Computed properties of TiRuIr2 (P4/mmm)

This crystal was modelled from NbRuIr2 (P4/mmm) by replacing Nb by Ti.

The geometry is from r2SCAN (VASP, 450 eV cutoff) under symmetry constraints. Single-point runs followed with the hybrid HSE06 (VASP). Values from PBEsol (VASP) and the machine-learned potential MACE-MPA-0 follow a separate relaxation.

Computing times, on virtual CPUs of a shared Intel Xeon server
Method | k-points | One run
r2SCAN (VASP) | 10×10×10 | 1.8 min on 1 CPU
PBEsol (VASP) | 10×10×10 | 66 s on 1 CPU
r2SCAN+SOC (VASP) | 10×10×10 | 2.6 min on 4 CPUs
SCAN (VASP) | 10×10×10 | 2.8 min on 1 CPU
HSE06 (VASP) | 8×8×8 | 13 min on 16 CPUs
RPA@PBEsol (VASP) | n/a | 40 min on 16 CPUs
MACE-MPA-0 | n/a | under 1 s on 1 CPU
One run is the wall time to compute the 4-atom cell from scratch, at fixed geometry with those k-points, plus any analysis of its bands, orbitals and charges, which differs between methods. HSE06 (VASP) takes its exact exchange from every second k-point along each axis. The RPA's time for a cell covers about twenty starts of its program, on the primitive cell and several k-meshes, which count as one run.

The Fermi velocity is from interpolated bands, which at times puts it 10 to 20% too low. HSE06 tends to make a metal's bands too wide and its moments too large, so a GGA is often nearer to measurement. The density of states is a broadened average over interpolated bands, and can be 20% or more from the value at the Fermi level itself.

The crystal is tetragonal (P4/mmm). Its primitive cell in POSCAR format:
TiRuIr2
1.0
3.8544 0 0
0 3.8544 0
0 0 3.8378
Ti Ru Ir
1 1 2
Direct
0 0 0
0.5 0.5 0
0 0.5 0.5
0.5 0 0.5

Formation energy (eV/atom): r2SCAN gives −0.618, PBEsol gives −0.569, MACE-MPA-0 gives −0.582
Volume per atom (Å³): r2SCAN gives 14.25, PBEsol gives 13.99, MACE-MPA-0 gives 14.53
Bulk modulus (GPa): r2SCAN gives 303, PBEsol gives 310, MACE-MPA-0 gives 285
Density of states at E_F (states/eV per atom): r2SCAN gives 1.01, HSE06 gives 0.68, PBEsol gives 1.02
Shear modulus (GPa): r2SCAN gives 155, PBEsol gives 164, MACE-MPA-0 gives 147
Debye temperature from elasticity (K): r2SCAN gives 433, PBEsol gives 442, MACE-MPA-0 gives 422
Highest phonon at Γ (cm⁻¹): PBEsol gives 228, MACE-MPA-0 gives 194
Mean Fermi velocity (10⁵ m/s): r2SCAN gives 4.2, HSE06 gives 6.2, PBEsol gives 4.2

It has no band gap in r2SCAN, and the states at the Fermi level are mainly Ir d and Ru d. It has none in HSE06 either.

At 0 K, PBEsol finds no imaginary vibration at the zone centre. The RPA's numerical error is about 5 meV per atom in a crystal with a clear gap and 15 in one without (40 in a magnetic metal), or at times three times that, so it doesn't resolve smaller differences. In RPA@PBEsol (VASP), at the r2SCAN geometry and so with some strain energy, this crystal's formation energy from the elements is −0.566 eV/atom.